Relaxed structures: PbSnSSe

A uniaxial stress strained PbSnSSe along [001]. Positive strain is tensile. Indices refer to the conventional cell of the ordered crystal (Pmm2). The atoms and the rest of the lattice relaxed, so that the only stress is the imposed one.

PbSnSSe (Pmm2), -1.5% uniaxial strain along [001], relaxed in PBEsol (GPAW):
{"group": "Pmm2", "cell": {"a": 4.212, "b": 5.918, "c": 4.212}, "sites": [["Pb", "1a", 0, 0, 0.2566], ["S", "1b", 0, 0.5, 0.2098], ["Se", "1c", 0.5, 0, 0.7491], ["Sn", "1d", 0.5, 0.5, 0.7844]]}

PbSnSSe (Pmm2), -3% uniaxial strain along [001], relaxed in PBEsol (GPAW):
{"group": "Pmm2", "cell": {"a": 4.247, "b": 5.918, "c": 4.147}, "sites": [["Pb", "1a", 0, 0, 0.2555], ["S", "1b", 0, 0.5, 0.2141], ["Se", "1c", 0.5, 0, 0.7493], ["Sn", "1d", 0.5, 0.5, 0.7811]]}

PbSnSSe (Pmm2), -4.5% uniaxial strain along [001], relaxed in PBEsol (GPAW):
{"group": "Pmm2", "cell": {"a": 4.284, "b": 5.918, "c": 4.083}, "sites": [["Pb", "1a", 0, 0, 0.2545], ["S", "1b", 0, 0.5, 0.2187], ["Se", "1c", 0.5, 0, 0.7495], ["Sn", "1d", 0.5, 0.5, 0.7772]]}

PbSnSSe (Pmm2), -4.5% uniaxial strain along [001], other dimensions held, relaxed in PBEsol (GPAW):
{"group": "Pmm2", "cell": {"a": 4.175, "b": 5.916, "c": 4.083}, "sites": [["Pb", "1a", 0, 0, 0.253], ["S", "1b", 0, 0.5, 0.2273], ["Se", "1c", 0.5, 0, 0.7492], ["Sn", "1d", 0.5, 0.5, 0.7705]]}
